Orthorhombic Sn3Sb from first principles

Sn3Sb was derived from Bi3Sb (Pm; itself made from Bi by substitution) by replacing Bi by Sn.

Structure relaxed by PBEsol in our DFT code. Relaxed separately: r2SCAN (our DFT code).

Computing times, on virtual CPUs of a shared Intel Xeon (Granite Rapids) server
Method | k-points | One run
PBEsol (our DFT code) | 8×9×6 | 58 s on 1 CPU
r2SCAN (our DFT code) | 8×9×6 | 75 s on 1 CPU
One run is the wall time to compute the 4-atom cell from scratch, at fixed geometry with those k-points, plus any analysis of its bands, orbitals and charges, which differs between methods.

The density of states is a broadened average over interpolated bands, and can be 20% or more from the value at the Fermi level itself. PBEsol: This metal's shear constants change too much with the k-mesh or smearing to give. The Fermi velocity is from interpolated bands, which at times puts it 10 to 20% too low.

Formation energy (eV/atom): PBEsol gives −0.001, r2SCAN gives 0.095
Volume per atom (Å³): PBEsol gives 28.06, r2SCAN gives 28.73
Bulk modulus (GPa): PBEsol gives 57
Density of states at E_F (states/eV per atom): PBEsol gives 0.54, r2SCAN gives 0.53
Mean Fermi velocity (10⁵ m/s): PBEsol gives 9.3, r2SCAN gives 9.6

It has no band gap in PBEsol, and the states at the Fermi level are mainly Sn p and Sb p. With 11×11×8 k-points in place of 8×9×6, PBEsol gives a mean Fermi velocity of 10.1 × 10⁵ m/s.

At 0 K, local-orbital LDA in the program CP2K finds no imaginary vibration at the zone centre. The machine-learned potential PET-OMat-S relaxes the crystal into a higher symmetry, or very nearly so.

The crystal is orthorhombic (Pmmm). Its primitive cell in POSCAR format:
Sn3Sb
1.0
4.2318 0 0.1214
0 4.3601 0
-0.1743 0 6.078
Sb Sn
1 3
Direct
0.5 0 0.75
0.5 0 0.25
0 0.5 0.75
0 0.5 0.25